Computed properties of CsRb3N6I2 (P4)

This crystal was derived from Rb2N3I (P4/mbm) by replacing 25% of the Rb by Cs in an ordered pattern.

Our DFT code relaxed the cell in r2SCAN, with our DFT code's soft PAW datasets, plane waves to 500 eV, Gaussian smearing of 0.02 eV. A copy was also relaxed with the hybrid HSE06 (VASP) and PBEsol (our DFT code).

Computing times, on virtual CPUs of a shared AMD EPYC server
Method | k-points | One run
r2SCAN (our DFT code) | 5×5×4 | 1.7 min on 1 CPU
PBEsol (our DFT code) | 5×5×4 | 57 s on 1 CPU
rMS-RPBEl (VASP) | 5×5×4 | not given
HSE06 (VASP) | 3×3×2 | not given
One run is the wall time to compute the 12-atom cell from scratch, at fixed geometry with those k-points, plus any analysis of its bands, orbitals and charges, which differs between methods. Semilocal runs correct the energies, forces and stresses of HSE06 (VASP) for a coarse k-mesh, and a single run's time leaves them out.

Spin-orbit coupling is left out of the properties listed below, though the crystal holds I. The formation energy's elemental references include the I2 molecule. The HSE06 k-mesh is coarse, which can put its gap about 0.05 eV off.

The crystal is tetragonal (P4). Its primitive cell in POSCAR format:
CsRb3N6I2
1.0
6.3605 0 0
0 6.3605 0
0 0 8.1952
N Cs Rb I
6 1 3 2
Direct
0 0.5 0.5046
0.5 0 0.5046
0.1358 0.6257 0.5046
0.8642 0.3743 0.5046
0.3743 0.1358 0.5046
0.6257 0.8642 0.5046
0 0 0.2574
0 0 0.7319
0.5 0.5 0.7362
0.5 0.5 0.2661
0 0.5 0.9903
0.5 0 0.9903

Band gap (eV): r2SCAN gives 4.67, HSE06 gives 5.10, PBEsol gives 4.07
Formation energy (eV/atom): r2SCAN gives −0.746, HSE06 gives −0.629, PBEsol gives −0.696
Volume per atom (Å³): r2SCAN gives 27.63, HSE06 gives 28.42, PBEsol gives 26.62
Mean static permittivity: r2SCAN gives 6.1, PBEsol gives 6.8

In r2SCAN the gap is direct; the valence edge is mainly N p; the conduction edge is mainly Rb s and N p. rMS-RPBEl in the program VASP disagrees on the volume per atom, giving 32.39 Å³. Local-orbital PBEsol in the program SIESTA disagrees on the formation energy, giving −0.966 eV/atom.

At 0 K, r2SCAN finds no imaginary vibration at the zone centre. Its r2SCAN energy of mixing from Rb2N3I and Cs2N3I in the P4/mbm structure is +3 meV/atom.